Relaxed structures: Zr3Ti3CoSe2

In Zr3Ti3CoSe2, a fraction x of the Se atoms was replaced by S. Every composition used one cell of 9 atoms with 2 of these sites, and the atoms and the lattice relaxed.

Zr3Ti3CoSe2 (P-62m), relaxed in PBEsol (our DFT code):
{"group": "P-62m", "cell": {"a": 7.088, "c": 3.47}, "sites": [["Co", "1a", 0, 0, 0], ["Se", "2d", "1/3", "2/3", 0.5], ["Ti", "3g", 0, 0.2396, 0.5], ["Zr", "3f", 0, 0.5878, 0]]}

Zr3Ti3CoSe2 (P-62m), relaxed in vdW-DF3-opt1 (Quantum ESPRESSO):
{"group": "P-62m", "cell": {"a": 7.099, "c": 3.476}, "sites": [["Co", "1a", 0, 0, 0], ["Se", "2d", "1/3", "2/3", 0.5], ["Ti", "3g", 0, 0.2386, 0.5], ["Zr", "3f", 0, 0.5881, 0]]}

Zr3Ti3CoSe2 (P-62m), relaxed in HSE06 (our DFT code):
{"group": "P-62m", "cell": {"a": 7.137, "c": 3.479}, "sites": [["Co", "1a", 0, 0, 0], ["Se", "2d", "1/3", "2/3", 0.5], ["Ti", "3g", 0, 0.2358, 0.5], ["Zr", "3f", 0, 0.5865, 0]]}

Zr3Ti3CoSe2 (P-62m), relaxed in LDA (CP2K):
{"group": "P-62m", "cell": {"a": 7.023, "c": 3.446}, "sites": [["Co", "1a", 0, 0, 0], ["Se", "2d", "1/3", "2/3", 0.5], ["Ti", "3g", 0, 0.2394, 0.5], ["Zr", "3f", 0, 0.5877, 0]]}

Zr3Ti3CoSeS (P-6), relaxed in PBEsol (our DFT code):
{"group": "P-6", "cell": {"a": 6.997, "c": 3.445}, "sites": [["Co", "1a", 0, 0, 0], ["S", "1f", "2/3", "1/3", 0.5], ["Se", "1d", "1/3", "2/3", 0.5], ["Ti", "3k", 0.245, 0.0043, 0.5], ["Zr", "3j", 0.4221, 0.4105, 0]]}

Zr3Ti3CoSeS (P-6), relaxed in vdW-DF3-opt1 (Quantum ESPRESSO):
{"group": "P-6", "cell": {"a": 7.015, "c": 3.451}, "sites": [["Co", "1a", 0, 0, 0], ["S", "1f", "2/3", "1/3", 0.5], ["Se", "1d", "1/3", "2/3", 0.5], ["Ti", "3k", 0.2437, 0.0039, 0.5], ["Zr", "3j", 0.4212, 0.4104, 0]]}

Zr3Ti3CoSeS (P-6), relaxed in HSE06 (our DFT code):
{"group": "P-6", "cell": {"a": 7.051, "c": 3.451}, "sites": [["Co", "1a", 0, 0, 0], ["S", "1f", "2/3", "1/3", 0.5], ["Se", "1d", "1/3", "2/3", 0.5], ["Ti", "3k", 0.2411, 0.0035, 0.5], ["Zr", "3j", 0.4225, 0.412, 0]]}

Zr3Ti3CoS2 (P-62m), relaxed in PBEsol (our DFT code):
{"group": "P-62m", "cell": {"a": 6.9, "c": 3.426}, "sites": [["Co", "1a", 0, 0, 0], ["S", "2d", "1/3", "2/3", 0.5], ["Ti", "3g", 0, 0.2457, 0.5], ["Zr", "3f", 0, 0.5807, 0]]}

Zr3Ti3CoS2 (P-62m), relaxed in HSE06 (our DFT code):
{"group": "P-62m", "cell": {"a": 6.956, "c": 3.429}, "sites": [["Co", "1a", 0, 0, 0], ["S", "2d", "1/3", "2/3", 0.5], ["Ti", "3g", 0, 0.2426, 0.5], ["Zr", "3f", 0, 0.5796, 0]]}

Zr3Ti3CoS2 (P-62m), relaxed in LDA (CP2K):
{"group": "P-62m", "cell": {"a": 6.836, "c": 3.396}, "sites": [["Co", "1a", 0, 0, 0], ["S", "2d", "1/3", "2/3", 0.5], ["Ti", "3g", 0, 0.2458, 0.5], ["Zr", "3f", 0, 0.5801, 0]]}
